Triclinic Ge3H10Cl2N2O4 from first principles

This crystal was modelled from C3H10Cl2N2O4 (P-1) by replacing C by Ge.

rVV10: plane-wave DFT (our DFT code), gave the structure
HSE06+D3(BJ): hybrid DFT (our DFT code), relaxed for itself

Computing times, on virtual CPUs of a shared AMD EPYC server
Method | k-points | One run
rVV10 (our DFT code) | 4×3×2 | 44 s on 2 CPUs
r2SCAN+D3(BJ) (GPAW) | 4×3×2 | not given
TASK (VASP) | 4×3×2 | not given
DD-RSH-CAM (VASP) | 2×2×1 | not given
HSE06+D3(BJ) (our DFT code) | 3×2×2 | 1.8 min on 2 CPUs
One run is the wall time to compute the 42-atom cell from scratch, at fixed geometry with those k-points, plus any analysis of its bands, orbitals and charges, which differs between methods. One run of DD-RSH-CAM (VASP) leaves out the run for its permittivity. Semilocal runs correct the energies, forces and stresses of HSE06+D3(BJ) (our DFT code) for a coarse k-mesh, and a single run's time leaves them out.

An atom moved by 1.0 Å as the cell relaxed, so its bonds may not be those that it was built with. HSE06+D3(BJ) (our DFT code): In tests on layered crystals, this functional made a layer's own lattice about 1% too small, and put the layers about 3% too close. The HSE06+D3(BJ) k-mesh is coarse, which can put its gap about 0.05 eV off.

Triclinic, P-1 (No. 2), with a = 6.783 Å, b = 7.627 Å, c = 10.221 Å, α = 93.3°, β = 96.6°, γ = 91.0°
H 2i (0.206, 0.566, 0.5959), 2i (0.827, 0.085, 0.4193), 2i (0.259, 0.348, 0.0491), 2i (0.456, 0.553, 0.2342), 2i (0.190, 0.330, 0.2905), 2i (0.434, 0.720, 0.0358), 2i (0.862, 0.390, 0.1313), 2i (0.822, 0.059, 0.0630), 2i (0.434, 0.058, 0.7854), 2i (0.353, 0.017, 0.2577)
Ge 2i (0.704, 0.249, 0.3998), 2i (0.335, 0.384, 0.1953), 2i (0.724, 0.236, 0.0757)
N 2i (0.553, 0.209, 0.2222), 2i (0.459, 0.033, 0.1945)
O 2i (0.228, 0.248, 0.7923), 2i (0.057, 0.943, 0.2753), 2i (0.030, 0.662, 0.3705), 2i (0.090, 0.673, 0.1433)
Cl 2i (0.013, 0.241, 0.7501), 2i (0.464, 0.241, 0.5264)

At 0 K, rVV10 finds no imaginary vibration at the zone centre.

Band gap (eV): rVV10 gives 3.72, HSE06+D3(BJ) gives 5.71
Formation energy (eV/atom): rVV10 gives −0.056, HSE06+D3(BJ) gives −0.064
Volume per atom (Å³): rVV10 gives 12.48, HSE06+D3(BJ) gives 12.46
Bulk modulus (GPa): rVV10 gives 16

In rVV10 the gap is nearly direct; the valence edge is mainly N p. The hybrid DD-RSH-CAM in the program VASP disagrees on the band gap, giving 7.67 eV. The machine-learned potential MACE-MPA-0+D3(BJ) disagrees on the formation energy, giving −0.211 eV/atom.